Relaxed structures: Ga4TeSeS2

The S and Te atoms of Ga4TeSeS2 were arranged in different patterns on the sites that they share. All patterns used one cell of 16 atoms with 6 of these sites, and the atoms and the lattice relaxed.

Ga4TeSeS2 (Cm), relaxed in r2SCAN (VASP):
{"group": "Cm", "cell": {"a": 10.922, "b": 6.215, "c": 7.843, "beta": 133.11}, "sites": [["Ga", "4b", 0.0304, 0.272, 0.5437], ["Ga", "4b", 0.488, 0.2461, 0.9753], ["S", "2a", 0.1444, 0.5, 0.9756], ["S", "2a", 0.3476, 0.5, 0.6814], ["Se", "2a", 0.3083, 0, 0.9646], ["Te", "2a", 0.1628, 0, 0.3403]]}

Ga4TeSeS2 (Cm), relaxed in PBEsol (GPAW):
{"group": "Cm", "cell": {"a": 10.642, "b": 6.18, "c": 7.552, "beta": 134.1}, "sites": [["Ga", "4b", 0.0116, 0.2696, 0.5166], ["Ga", "4b", 0.4927, 0.2452, 0.9814], ["S", "2a", 0.1627, 0.5, 0.9919], ["S", "2a", 0.3417, 0.5, 0.6651], ["Se", "2a", 0.3105, 0, 0.9796], ["Te", "2a", 0.1765, 0, 0.3673]]}

Ga4TeSeS2 (Amm2), unstable to distortion according to a learned potential, relaxed in PBEsol (GPAW):
{"group": "Amm2", "cell": {"a": 6.182, "b": 10.833, "c": 10.595}, "sites": [["Ga", "4c", 0.2507, 0, 0.5033], ["Ga", "4c", 0.2602, 0, 0.0004], ["Ga", "8f", 0.2712, 0.2454, 0.2529], ["S", "2a", 0, 0, 0.6664], ["S", "2b", 0.5, 0, 0.1687], ["S", "4e", 0.5, 0.1612, 0.5017], ["Se", "2a", 0, 0, 0.323], ["Se", "2b", 0.5, 0, 0.8179], ["Te", "4d", 0, 0.1914, 0.0008]]}

Ga4TeSeS2 (Ama2), unstable to distortion according to a learned potential, relaxed in PBEsol (GPAW):
{"group": "Ama2", "cell": {"a": 6.197, "b": 10.81, "c": 10.653}, "sites": [["Ga", "4a", 0, 0, 0.0172], ["Ga", "4a", 0, 0, 0.4879], ["Ga", "8c", 0.005, 0.2404, 0.252], ["S", "4b", 0.25, 0.2337, 0.4165], ["S", "4b", 0.25, 0.4192, 0.75], ["Se", "4b", 0.25, 0.2407, 0.0718], ["Te", "4b", 0.25, 0.0668, 0.7524]]}
